Tl6BiSbO6 (Cm)

This crystal was derived from Tl6AsSbO6 (Cm; itself made from Tl3SbS3 by substitution) by replacing As by Bi.

PBE: plane-wave DFT (VASP), gave the structure
HSE06@PBE: hybrid DFT (GPAW), at the PBE geometry
r2SCAN: meta-GGA DFT (VASP), at the PBE geometry

Computing times, on virtual CPUs of a shared server
Method | k-points | One run
PBE (VASP) | 4×4×2 | not given
r2SCAN (VASP) | 4×4×2 | not given
HSE06@PBE (GPAW) | 3×3×1 | 3.2 min on 6 CPUs
One run is the wall time to compute the 14-atom cell from scratch, at fixed geometry with those k-points, plus any analysis of its bands, orbitals and charges, which differs between methods.

The cell's proportions changed by 34% as it relaxed. A machine-learned potential finds that this structure, once disturbed, distorts and gains at least 45 meV per atom. The HSE06@PBE k-mesh misses a band edge, which was reached by a step of 0.22 eV along the PBE bands. Spin-orbit coupling is left out of the properties listed below, though the crystal holds Bi and Tl. In PBE, the conduction edge lies off the points of symmetry and was only roughly located, which at times puts the electron mass 10% or more off.

data_Tl6BiSbO6
_symmetry_space_group_name_H-M 'Cm'
_symmetry_Int_Tables_number 8
_cell_length_a 7.987
_cell_length_b 9.991
_cell_length_c 9.013
_cell_angle_alpha 90
_cell_angle_beta 103.16
_cell_angle_gamma 90
loop_
_atom_site_label
_atom_site_fract_x
_atom_site_fract_y
_atom_site_fract_z
O1 0.4074 0 0.3053
O2 0.2323 0.3442 0.5006
O3 0.9 0 0.8099
O4 0.2069 0.1496 0.9904
Bi1 0.564 0 0.5282
Sb1 0.0537 0 0.0179
Tl1 0.3433 0.2566 0.2587
Tl2 0.4919 0 0.0533
Tl3 0.3576 0.2409 0.7642
Tl4 0.0031 0 0.5572

Property | Method and value
Band gap (eV) | PBE gives 1.32, HSE06@PBE gives 2.08, r2SCAN gives 1.56
Formation energy (eV/atom) | PBE gives −0.802
Volume per atom (Å³) | PBE gives 25.01
Harmonic-mean electron mass (m_e) | PBE gives 0.522

In PBE the gap is indirect; the conduction edge is mainly Tl p and O p. The machine-learned potential SevenNet-0 has no result, as it relaxes the crystal to another structure.